Relaxed structures: Sc2Co12P7

One point defect at a time was put into Sc2Co12P7: Sc vacancy (18-fold site); Sc vacancy (12-fold site); Co-on-Sc antisite (12-fold site). The perfect cell has 42 atoms. Its lattice was held, and the atoms relaxed.

Sc2Co12P7 (P-6), spin-polarized, relaxed in PBEsol:
{"group": "P-6", "cell": {"a": 8.821, "c": 3.472}, "sites": [["Co", "3j", 0.1037, 0.3952, 0], ["Co", "3j", 0.3917, 0.2142, 0], ["Co", "3k", 0.0501, 0.7715, 0.5], ["Co", "3k", 0.5327, 0.0964, 0.5], ["P", "1e", "2/3", "1/3", 0], ["P", "3j", 0.0772, 0.6259, 0], ["P", "3k", 0.2589, 0.0424, 0.5], ["Sc", "1a", 0, 0, 0], ["Sc", "1d", "1/3", "2/3", 0.5]]}

A neutral Sc vacancy (18-fold site) in Sc2Co12P7 (P-6), 42-atom cell, spin-polarized, relaxed in PBEsol:
{"group": "P-6", "cell": {"a": 8.821, "c": 6.944}, "sites": [["Co", "3j", 0.104, 0.3957, 0], ["Co", "3j", 0.3921, 0.2138, 0], ["Co", "3k", 0.1037, 0.3946, 0.5], ["Co", "3k", 0.3912, 0.2125, 0.5], ["Co", "6l", 0.0511, 0.7702, 0.2515], ["Co", "6l", 0.5306, 0.0959, 0.2505], ["P", "1e", "2/3", "1/3", 0], ["P", "1f", "2/3", "1/3", 0.5], ["P", "3j", 0.076, 0.6259, 0], ["P", "3k", 0.0755, 0.6249, 0.5], ["P", "6l", 0.2543, 0.0421, 0.2459], ["Sc", "1b", 0, 0, 0.5], ["Sc", "2h", "1/3", "2/3", 0.251]]}

A neutral Sc vacancy (12-fold site) in Sc2Co12P7 (P-6), 42-atom cell, spin-polarized, relaxed in PBEsol:
{"group": "P-6", "cell": {"a": 8.821, "c": 6.944}, "sites": [["Co", "3j", 0.0484, 0.7724, 0], ["Co", "3j", 0.533, 0.0965, 0], ["Co", "3k", 0.0502, 0.7705, 0.5], ["Co", "3k", 0.5322, 0.0946, 0.5], ["Co", "6l", 0.1029, 0.3921, 0.2502], ["Co", "6l", 0.392, 0.2162, 0.2509], ["P", "2i", "2/3", "1/3", 0.2492], ["P", "3j", 0.2603, 0.0424, 0], ["P", "3k", 0.2599, 0.0421, 0.5], ["P", "6l", 0.0817, 0.6255, 0.244], ["Sc", "1d", "1/3", "2/3", 0.5], ["Sc", "2g", 0, 0, 0.2512]]}

A neutral Co-on-Sc antisite (12-fold site) in Sc2Co12P7 (P-6), 42-atom cell, spin-polarized, relaxed in PBEsol (doubtful):
{"group": "P-6", "cell": {"a": 8.821, "c": 6.944}, "sites": [["Co", "1c", "1/3", "2/3", 0], ["Co", "3j", 0.0502, 0.7729, 0], ["Co", "3j", 0.5404, 0.1117, 0], ["Co", "3k", 0.0527, 0.7706, 0.5], ["Co", "3k", 0.5307, 0.0928, 0.5], ["Co", "6l", 0.1051, 0.3966, 0.2445], ["Co", "6l", 0.3904, 0.2162, 0.2535], ["P", "2i", "2/3", "1/3", 0.2532], ["P", "3j", 0.2622, 0.0459, 0], ["P", "3k", 0.2595, 0.0407, 0.5], ["P", "6l", 0.0813, 0.6255, 0.2425], ["Sc", "1d", "1/3", "2/3", 0.5], ["Sc", "2g", 0, 0, 0.2524]]}
